Relaxed structures: GaAl3N4

One point defect at a time was put into GaAl3N4: N vacancy (site 6 of 8); Ga vacancy (site 2 of 2); Li interstitial. The perfect cell has 32 atoms. Its lattice was held, and the atoms relaxed.

GaAl3N4 (Cm), relaxed in PBE (VASP):
{"group": "Cm", "cell": {"a": 11.534, "b": 3.15, "c": 10.908, "beta": 118.22}, "sites": [["Al", "2a", 0.0011, 0, 0.8354], ["Al", "2a", 0.2473, 0, 0.29], ["Al", "2a", 0.2491, 0.5, 0.0404], ["Al", "2a", 0.2512, 0.5, 0.543], ["Al", "2a", 0.253, 0, 0.7934], ["Al", "2a", 0.4994, 0, 0.0815], ["Ga", "2a", 0, 0.5, 0.5851], ["Ga", "2a", 0.4981, 0.5, 0.331], ["N", "2a", 0.0595, 0, 0.1912], ["N", "2a", 0.0598, 0.5, 0.9464], ["N", "2a", 0.0643, 0.5, 0.4491], ["N", "2a", 0.0651, 0, 0.7044], ["N", "2a", 0.3038, 0.5, 0.2352], ["N", "2a", 0.3056, 0, 0.4856], ["N", "2a", 0.3104, 0, 0.989], ["N", "2a", 0.3121, 0.5, 0.7393]]}

A neutral N vacancy (site 6 of 8) in GaAl3N4 (Cm), 32-atom cell, spin-polarized, relaxed in PBE (VASP):
31
Lattice="-5.7668 1.575 -0.0153 0 6.3001 0 -0.5837 -1.575 -9.6129" pbc="T T T"
Al -3.694 1.587 -9.179
Al -3.695 4.728 -9.227
Al -0.993 -0.007 -8.812
Al -1.023 3.14 -8.831
N -0.869 1.564 -7.784
N -0.898 4.709 -7.774
N -4.056 4.736 -7.36
Al -5 3.153 -6.859
Al -5.018 6.29 -6.843
Ga -2.41 1.591 -6.52
Ga -2.322 4.727 -6.422
N -2.172 0.019 -5.31
N -2.158 3.149 -5.294
N -5.316 3.139 -4.973
N -5.337 6.308 -4.963
Al -0.505 0.01 -4.405
Al -0.491 3.14 -4.402
Ga -3.598 3.145 -3.995
Ga -3.604 6.305 -3.999
N -3.484 4.726 -2.851
N -3.48 1.574 -2.842
N -0.817 0.004 -2.506
N -0.806 3.145 -2.507
Al -1.778 1.58 -1.976
Al -1.777 4.721 -1.996
Al -4.898 1.571 -1.594
Al -4.893 4.723 -1.588
N -4.791 3.141 -0.521
N -4.803 6.3 -0.527
N -2.13 1.584 -0.083
N -2.139 4.726 -0.11

A neutral Li interstitial in GaAl3N4 (Cm), 32-atom cell, relaxed in PBE (VASP):
33
Lattice="-5.7668 1.575 -0.0153 0 6.3001 0 -0.5837 -1.575 -9.6129" pbc="T T T"
Al -3.692 4.73 -9.256
Al -3.691 1.57 -9.213
Al -1.022 -0.021 -8.86
Al -1.017 3.172 -8.855
N -0.845 1.575 -7.872
N -0.922 4.726 -7.789
N -4.073 4.734 -7.397
N -4.06 1.569 -7.322
Al -5.01 3.191 -6.907
Al -5.049 6.258 -6.893
Ga -2.173 1.577 -6.499
Ga -2.35 4.729 -6.423
Li -4.145 1.563 -5.359
N -2.226 0.022 -5.297
N -2.155 3.137 -5.302
N -5.327 3.115 -4.986
N -5.345 6.336 -4.97
Al -0.592 0.004 -4.368
Al -0.473 3.146 -4.409
Ga -3.56 3.246 -3.916
Ga -3.602 6.201 -3.893
N -3.482 1.578 -2.868
N -3.448 4.718 -2.71
N -0.821 0.006 -2.488
N -0.792 3.144 -2.512
Al -1.783 1.584 -1.991
Al -1.727 4.717 -1.935
Al -4.89 1.585 -1.609
Al -4.912 4.714 -1.545
N -4.795 3.131 -0.515
N -4.81 6.318 -0.541
N -2.139 1.58 -0.117
N -2.134 4.72 -0.081
